Relaxed structures: Ta4NbC4

In Ta4NbC4, every Nb atom was replaced by V, Cr or W. Each began in the structure of Ta4NbC4, and the atoms and the lattice relaxed within its symmetry.

Ta4NbC4 (I4/m), relaxed in PBEsol (VASP):
{"group": "I4/m", "cell": {"a": 6.959, "c": 4.453}, "sites": [["C", "8h", 0.0985, 0.6986, 0], ["Nb", "2a", 0, 0, 0], ["Ta", "8h", 0.1078, 0.6927, 0.5]]}

Ta4VC4 (I4/m), relaxed in PBEsol (VASP):
{"group": "I4/m", "cell": {"a": 6.85, "c": 4.434}, "sites": [["C", "8h", 0.0956, 0.7067, 0], ["Ta", "8h", 0.108, 0.6938, 0.5], ["V", "2a", 0, 0, 0]]}

Ta4CrC4 (I4/m), relaxed in PBEsol (VASP):
{"group": "I4/m", "cell": {"a": 6.818, "c": 4.413}, "sites": [["C", "8h", 0.0952, 0.7086, 0], ["Cr", "2a", 0, 0, 0], ["Ta", "8h", 0.1071, 0.6945, 0.5]]}

Ta4WC4 (I4/m), relaxed in PBEsol (VASP):
{"group": "I4/m", "cell": {"a": 6.894, "c": 4.434}, "sites": [["C", "8h", 0.0976, 0.7014, 0], ["Ta", "8h", 0.1038, 0.696, 0.5], ["W", "2a", 0, 0, 0]]}

Ta4CrC4 (I4/m), held on the lattice of Ta4NbC4, spin-polarized, relaxed in r2SCAN (VASP):
{"group": "I4/m", "cell": {"a": 7.0, "c": 4.481}, "sites": [["C", "8h", 0.0989, 0.7042, 0], ["Cr", "2a", 0, 0, 0], ["Ta", "8h", 0.1173, 0.6842, 0.5]]}

Ta4CrC4 (I4/m), held on the lattice of Ta4NbC4, spin-polarized, relaxed in PBEsol (VASP):
{"group": "I4/m", "cell": {"a": 6.959, "c": 4.453}, "sites": [["C", "8h", 0.0965, 0.7081, 0], ["Cr", "2a", 0, 0, 0], ["Ta", "8h", 0.1115, 0.6903, 0.5]]}
